Relaxed structures: Sn5Te6

Films of Sn5Te6 with (110) faces were cut to different thicknesses. Each has the bulk's composition, and bare surfaces. The in-plane lattice was held at the bulk's, and all atoms relaxed.

Sn5Te6 (C2/m), relaxed in r2SCAN+D3(BJ)-ATM:
{"group": "C2/m", "cell": {"a": 7.543, "b": 13.133, "c": 7.615, "beta": 109.52}, "sites": [["Sn", "2a", 0, 0, 0], ["Sn", "4g", 0, 0.3252, 0], ["Sn", "4h", 0, 0.1614, 0.5], ["Te", "4i", 0.2489, 0.5, 0.2504], ["Te", "8j", 0.2469, 0.3348, 0.7468]]}

The (110) surface of Sn5Te6 (C2/m), 6.2 Å film, relaxed in r2SCAN:
11
Lattice="7.6673 0.0325 0 -1.2952 7.5136 0 0 0 18.2092" pbc="T T F"
Te 2.634 3.043 6.528
Sn 1.398 0.498 7.157
Te 6.419 4.813 7.457
Sn 4.861 2.457 8.273
Te 2.543 6.952 8.513
Sn 1.345 4.189 9.105
Te 0.147 1.426 9.697
Sn 5.497 5.954 9.936
Te 3.938 3.598 10.752
Sn 2.587 0.367 11.052
Te 0.055 5.336 11.682

The (110) surface of Sn5Te6 (C2/m), 6.2 Å film, relaxed in PBEsol:
11
Lattice="7.5732 0.0285 0 -1.2827 7.3998 0 0 0 18.2092" pbc="T T F"
Te 2.579 2.991 6.539
Sn 1.368 0.445 7.23
Te 6.357 4.793 7.447
Sn 4.812 2.415 8.266
Te 2.577 6.835 8.499
Sn 1.326 4.125 9.105
Te 0.076 1.415 9.71
Sn 5.414 5.863 9.943
Te 3.869 3.485 10.762
Sn 2.567 0.405 10.979
Te 0.074 5.258 11.67

The (110) surface of Sn5Te6 (C2/m), 6.2 Å film, relaxed in r2SCAN+D3(BJ)-ATM:
11
Lattice="7.6148 0.0289 0 -1.2896 7.4623 0 0 0 18.2092" pbc="T T F"
Te 2.624 3.047 6.53
Sn 1.374 0.505 7.147
Te 6.379 4.792 7.452
Sn 4.84 2.433 8.275
Te 2.527 6.904 8.506
Sn 1.334 4.16 9.105
Te 0.14 1.416 9.703
Sn 5.443 5.915 9.934
Te 3.904 3.556 10.757
Sn 2.583 0.352 11.063
Te 0.044 5.272 11.679

The (110) surface of Sn5Te6 (C2/m), 12.4 Å film, relaxed in r2SCAN:
22
Lattice="7.6673 0.0325 0 -1.2952 7.5136 0 0 0 24.401" pbc="T T F"
Te 2.612 3.161 6.543
Sn 1.421 0.483 7.059
Te 6.483 4.882 7.481
Sn 4.987 2.429 8.092
Te 2.543 6.889 8.445
Sn 1.318 4.172 9.008
Te 0.166 1.318 9.594
Sn 5.305 6.016 10.008
Te 3.891 3.327 10.656
Sn 2.666 0.423 11.064
Te 0.039 5.272 11.69
Te 3.996 7.296 12.711
Sn 2.664 4.632 13.337
Te 1.439 1.727 13.745
Sn 6.397 6.584 14.393
Te 5.164 3.736 14.807
Sn 4.012 0.882 15.393
Te 1.491 5.679 15.956
Sn 0.343 2.626 16.309
Te 6.514 0.204 16.92
Sn 3.909 4.571 17.342
Te 2.718 1.893 17.858

The (110) surface of Sn5Te6 (C2/m), 12.4 Å film, relaxed in PBEsol:
22
Lattice="7.5732 0.0285 0 -1.2827 7.3998 0 0 0 24.401" pbc="T T F"
Te 2.568 3.101 6.595
Sn 1.369 0.44 7.17
Te 6.415 4.82 7.505
Sn 4.923 2.364 8.15
Te 2.551 6.778 8.473
Sn 1.306 4.088 9.065
Te 0.11 1.311 9.678
Sn 5.214 5.917 10.025
Te 3.847 3.254 10.718
Sn 2.644 0.396 11.089
Te 0.025 5.162 11.726
Te 3.954 7.212 12.675
Sn 2.618 4.578 13.312
Te 1.415 1.72 13.683
Sn 6.339 6.486 14.376
Te 5.152 3.664 14.723
Sn 3.956 0.887 15.336
Te 1.428 5.596 15.928
Sn 0.339 2.611 16.251
Te 6.42 0.183 16.896
Sn 3.893 4.535 17.231
Te 2.694 1.874 17.806

The (110) surface of Sn5Te6 (C2/m), 12.4 Å film, relaxed in r2SCAN+D3(BJ)-ATM:
22
Lattice="7.6148 0.0289 0 -1.2896 7.4623 0 0 0 24.401" pbc="T T F"
Te 2.6 3.153 6.559
Sn 1.393 0.49 7.084
Te 6.439 4.853 7.495
Sn 4.961 2.401 8.112
Te 2.535 6.846 8.456
Sn 1.313 4.143 9.033
Te 0.151 1.319 9.632
Sn 5.256 5.979 10.016
Te 3.881 3.291 10.684
Sn 2.654 0.418 11.081
Te 0.03 5.221 11.702
Te 3.971 7.258 12.699
Sn 2.637 4.599 13.32
Te 1.41 1.726 13.717
Sn 6.36 6.529 14.385
Te 5.14 3.698 14.769
Sn 3.978 0.874 15.368
Te 1.467 5.633 15.945
Sn 0.33 2.616 16.289
Te 6.467 0.192 16.906
Sn 3.898 4.526 17.317
Te 2.691 1.864 17.842

The (110) surface of Sn5Te6 (C2/m), 18.6 Å film, relaxed in r2SCAN:
33
Lattice="7.6673 0.0325 0 -1.2952 7.5136 0 0 0 30.5927" pbc="T T F"
Te 2.68 3.15 6.465
Sn 1.48 0.489 7.029
Te 6.518 4.918 7.423
Sn 5.059 2.427 8.039
Te 2.609 6.929 8.398
Sn 1.398 4.191 8.906
Te 0.201 1.337 9.539
Sn 5.333 6.041 9.92
Te 3.977 3.326 10.586
Sn 2.694 0.491 11.07
Te 0.08 5.294 11.646
Te 3.985 7.268 12.69
Sn 2.685 4.598 13.288
Te 1.445 1.668 13.697
Sn 6.507 6.512 14.222
Te 5.24 3.654 14.743
Sn 3.985 0.865 15.296
Te 1.435 5.589 15.85
Sn 0.168 2.732 16.37
Te 6.525 0.062 16.895
Sn 3.989 4.645 17.305
Te 2.69 1.975 17.903
Te 6.595 3.949 18.946
Sn 5.276 1.239 19.523
Te 2.698 5.917 20.007
Sn 1.341 3.202 20.673
Te 0.101 0.36 21.054
Sn 5.276 5.053 21.686
Te 4.065 2.314 22.194
Sn 1.616 6.816 22.553
Te 0.156 4.325 23.17
Sn 6.49 1.241 23.564
Te 3.995 6.093 24.128

The (110) surface of Sn5Te6 (C2/m), 18.6 Å film, relaxed in PBEsol:
33
Lattice="7.5732 0.0285 0 -1.2827 7.3998 0 0 0 30.5927" pbc="T T F"
Te 2.664 3.088 6.563
Sn 1.435 0.458 7.186
Te 6.467 4.86 7.489
Sn 5.015 2.377 8.157
Te 2.628 6.83 8.461
Sn 1.402 4.117 9.007
Te 0.16 1.345 9.671
Sn 5.251 5.95 9.993
Te 3.925 3.272 10.696
Sn 2.674 0.45 11.127
Te 0.074 5.153 11.701
Te 3.956 7.185 12.698
Sn 2.637 4.547 13.322
Te 1.427 1.67 13.699
Sn 6.438 6.403 14.255
Te 5.198 3.585 14.704
Sn 3.936 0.85 15.296
Te 1.391 5.514 15.889
Sn 0.151 2.697 16.338
Te 6.444 0.03 16.894
Sn 3.951 4.552 17.271
Te 2.633 1.915 17.895
Te 6.514 3.947 18.892
Sn 5.197 1.249 19.466
Te 2.663 5.828 19.896
Sn 1.337 3.149 20.599
Te 0.138 0.326 20.921
Sn 5.186 4.983 21.586
Te 3.96 2.269 22.132
Sn 1.574 6.722 22.435
Te 0.122 4.239 23.103
Sn 6.436 1.241 23.407
Te 3.925 6.011 24.03

The (110) surface of Sn5Te6 (C2/m), 18.6 Å film, relaxed in r2SCAN+D3(BJ)-ATM:
33
Lattice="7.6148 0.0289 0 -1.2896 7.4623 0 0 0 30.5927" pbc="T T F"
Te 2.682 3.159 6.506
Sn 1.461 0.51 7.063
Te 6.487 4.895 7.459
Sn 5.041 2.411 8.085
Te 2.606 6.898 8.429
Sn 1.401 4.172 8.955
Te 0.195 1.345 9.588
Sn 5.292 6.01 9.953
Te 3.966 3.299 10.636
Sn 2.683 0.488 11.102
Te 0.078 5.236 11.673
Te 3.967 7.235 12.696
Sn 2.663 4.571 13.295
Te 1.428 1.67 13.698
Sn 6.465 6.459 14.235
Te 5.212 3.623 14.73
Sn 3.957 0.857 15.296
Te 1.413 5.553 15.863
Sn 0.159 2.718 16.358
Te 6.487 0.044 16.895
Sn 3.962 4.606 17.297
Te 2.658 1.941 17.897
Te 6.547 3.941 18.92
Sn 5.232 1.227 19.491
Te 2.659 5.878 19.956
Sn 1.332 3.166 20.64
Te 0.104 0.341 21.005
Sn 5.223 5.005 21.638
Te 4.019 2.279 22.164
Sn 1.583 6.765 22.507
Te 0.138 4.282 23.133
Sn 6.454 1.204 23.53
Te 3.943 6.017 24.087
